Relaxed structures: GeSe

One point defect at a time was put into GeSe: Se vacancy; Ge vacancy. The perfect cell has 32 atoms. Its lattice was held, and the atoms relaxed.

A neutral Se vacancy in GeSe (Pnma), 32-atom cell, relaxed in r2SCAN+rVV10:
31
Lattice="0 0 -9.0978 0 -7.6026 -4.5489 -10.9964 0 0" pbc="T T T"
Ge -1.692 -6.652 -11.594
Se -7.097 -4.766 -11.44
Ge -9.603 -4.759 -10.862
Ge -3.976 -5.087 -9.963
Ge -4.116 -0.957 -9.57
Se -9.367 -6.652 -9.154
Se -1.644 -4.75 -9.069
Se -9.351 -2.86 -9.147
Se -1.673 -0.887 -8.887
Ge -6.879 -6.652 -8.575
Ge -6.857 -2.86 -8.574
Ge -1.337 -6.652 -7.373
Ge -1.426 -2.85 -7.313
Se -7.115 -4.752 -6.865
Se -7.097 -0.936 -6.892
Se -3.89 -2.811 -6.753
Se -3.812 -6.652 -6.727
Ge -9.605 -4.751 -6.288
Ge -9.603 -0.943 -6.313
Ge -3.976 -0.615 -5.414
Ge -4.116 -4.745 -5.021
Se -9.372 -6.652 -4.591
Se -9.351 -2.842 -4.598
Se -1.644 -0.952 -4.52
Se -1.673 -4.815 -4.338
Ge -6.884 -6.652 -4.057
Ge -6.857 -2.842 -4.025
Ge -1.426 -2.852 -2.764
Se -7.115 -0.95 -2.316
Se -3.89 -2.891 -2.204
Ge -9.605 -0.951 -1.739

A neutral Se vacancy in GeSe (Pnma), 32-atom cell, relaxed in rVV10:
31
Lattice="0 0 -9.0221 0 -7.8901 -4.511 -11.2716 0 0" pbc="T T T"
Ge -1.782 -6.904 -11.555
Se -7.221 -4.946 -11.243
Ge -9.809 -4.942 -10.738
Ge -4.094 -5.247 -9.9
Ge -4.202 -0.995 -9.538
Se -1.662 -4.929 -9.086
Se -9.624 -6.904 -8.989
Se -9.627 -2.964 -8.979
Se -1.681 -0.92 -8.92
Ge -7.062 -6.904 -8.478
Ge -7.054 -2.963 -8.473
Ge -1.397 -6.904 -7.343
Ge -1.48 -2.941 -7.293
Se -3.944 -6.904 -6.78
Se -4.023 -2.9 -6.797
Se -7.258 -4.931 -6.729
Se -7.221 -0.972 -6.732
Ge -9.824 -4.934 -6.196
Ge -9.809 -0.976 -6.227
Ge -4.094 -0.67 -5.389
Ge -4.202 -4.923 -5.027
Se -1.662 -0.989 -4.574
Se -9.619 -6.904 -4.454
Se -9.627 -2.953 -4.468
Se -1.681 -4.997 -4.409
Ge -7.052 -6.904 -3.972
Ge -7.054 -2.954 -3.962
Ge -1.48 -2.976 -2.782
Se -4.023 -3.018 -2.286
Se -7.258 -0.987 -2.218
Ge -9.824 -0.984 -1.685

A neutral Ge vacancy in GeSe (Pnma), 32-atom cell, relaxed in r2SCAN+rVV10:
31
Lattice="0 0 -9.0978 0 -7.6026 -4.5489 -10.9964 0 0" pbc="T T T"
Se -7.141 -4.75 -11.465
Se -3.689 -6.652 -11.337
Ge -9.644 -4.744 -10.899
Ge -4.156 -4.842 -9.716
Ge -3.948 -1.006 -9.525
Se -9.363 -6.652 -9.207
Se -9.362 -2.861 -9.181
Se -1.693 -4.791 -8.964
Se -1.57 -0.972 -9.008
Ge -6.881 -6.652 -8.572
Ge -6.872 -2.869 -8.594
Ge -1.402 -2.832 -7.353
Ge -1.447 -6.652 -7.269
Se -7.162 -4.755 -6.892
Se -7.141 -0.952 -6.916
Se -3.904 -2.82 -6.768
Se -3.894 -6.652 -6.65
Ge -9.644 -0.958 -6.35
Ge -9.671 -4.764 -6.291
Ge -4.156 -0.86 -5.167
Ge -3.948 -4.696 -4.976
Se -9.362 -6.652 -4.594
Se -9.362 -2.841 -4.633
Se -1.57 -4.73 -4.459
Se -1.693 -0.911 -4.415
Ge -6.861 -6.652 -4.065
Ge -6.872 -2.833 -4.045
Ge -1.402 -2.87 -2.805
Se -7.162 -0.947 -2.343
Se -3.904 -2.882 -2.219
Ge -9.671 -0.938 -1.742

A neutral Ge vacancy in GeSe (Pnma), 32-atom cell, relaxed in rVV10:
31
Lattice="0 0 -9.0221 0 -7.8901 -4.511 -11.2716 0 0" pbc="T T T"
Se -3.738 -6.904 -11.426
Se -7.282 -4.928 -11.223
Ge -9.873 -4.935 -10.73
Ge -4.192 -5.033 -9.736
Ge -4.036 -1.025 -9.535
Se -1.568 -1.004 -9.079
Se -9.664 -6.904 -8.984
Se -1.66 -4.967 -9.04
Se -9.664 -2.972 -8.959
Ge -7.098 -6.904 -8.43
Ge -7.088 -2.978 -8.439
Ge -1.462 -2.952 -7.366
Ge -1.507 -6.904 -7.284
Se -4.052 -2.93 -6.858
Se -4.047 -6.904 -6.757
Se -7.304 -4.938 -6.697
Se -7.282 -0.989 -6.712
Ge -9.873 -0.983 -6.219
Ge -9.895 -4.944 -6.141
Ge -4.192 -0.885 -5.225
Ge -4.036 -4.892 -5.024
Se -1.568 -4.914 -4.568
Se -1.66 -0.951 -4.529
Se -9.65 -6.904 -4.4
Se -9.664 -2.945 -4.448
Ge -7.063 -6.904 -3.947
Ge -7.088 -2.94 -3.928
Ge -1.462 -2.966 -2.855
Se -4.052 -2.987 -2.347
Se -7.304 -0.98 -2.186
Ge -9.895 -0.974 -1.63
